Magnetic moments of Cu5NiF8 (R-3m)

The starting structure is that of Li5CuF8 (R-3m), with Cu replaced by Ni, and Li replaced by Cu.

Method
VASP relaxed the atoms and the lattice in PBE+U, with PBE PAW potentials (F, Ni_pv, Cu), a 520 eV cutoff, Gaussian smearing of 0.05 eV, U = 6.2 eV on Ni d and 5×5×5 k-points along the computed cell's own vectors. r2SCAN was run once at that geometry, with no U, from the same starting spins. The spins are collinear and spin–orbit coupling is left out, so no moment has an orbital part. An atom's moment is the part within a sphere round it, so the atoms' moments needn't add up to the cell's. In a test, such moments on V to Ni lay typically 0.2 to 0.4 μB from measured ordered moments. In a test, a search of spin orders like the one below ended with antiparallel spins for three in four known antiferromagnets, and with parallel ones for seven in eight ferromagnets.

Computing times, on virtual CPUs of a shared server
Method | k-points | Work | Runs | Total CPU time
PBE+U (VASP) | 5×5×5 | 1 cell of 14 atoms, relaxed | 18 | 25 h
r2SCAN (VASP) | 5×5×5 | 1 cell of 14 atoms, fixed geometry | 1 | 57 min
A total includes any relaxation, mostly from another method's geometry, and further runs for band edges, spin states, other properties or references, whose cells and meshes can differ.

A machine-learned potential finds that the relaxed structure, once disturbed, distorts and gains about 40 meV per atom or more. In a metal, r2SCAN tends to overstate moments. The PBE+U formation energy is against the pure elements, each relaxed by the same method but with no U on Ni. It includes the fitted corrections of Wang et al. (2021) that the Materials Project uses: −0.462 eV for each F and −2.541 eV for each Ni. In a test on known compounds, such values lay typically 0.05 eV per atom from measured enthalpies, and over 0.18 in one case of ten. It doesn't show whether the crystal is stable against other compounds.

Results
Net spin moment of the 14-atom cell: PBE+U gives 3.02 μB, r2SCAN gives 3.02 μB
Formation energy: PBE+U gives −1.512 eV/atom
Volume: PBE+U gives 13.01 Å³ per atom

In PBE+U the state given has parallel spins, and no gap or one of under 0.1 eV. Its spins started with sizes of 3 μB on Ni and 1 μB on Cu. The crystal was first relaxed from a start with parallel spins, and two other patterns of signs were then tried at that geometry. The first state is the one given. The nearest other had antiparallel spins that cancel, and lay 59 meV per atom of Ni above it. An order that wasn't tried may lie lower. The relaxation kept the symmetry of the atoms and their starting spins. Any distortions of under 0.02 Å were then averaged out.

Structure
The crystal is trigonal, R-3m (No. 166, hexagonal axes), with a = 6.224 Å, c = 16.285 Å. These and the sites are of the conventional cell, and the computed one has 14 atoms.

Element | Site | Position | Spin moment in PBE+U (μB) | Spin moment in r2SCAN (μB)
F | 18h | 0.1814, 0.3627, 0.0921 | 0.03 | 0.04
F | 6c | 0, 0, 0.2676 | 0.03 | 0.03
Ni | 3b | 0, 0, 1/2 | 1.83 | 1.73
Cu | 6c | 0, 0, 0.1351 | 0.16 | 0.15
Cu | 9e | 0, 1/2, 0 | 0.21 | 0.23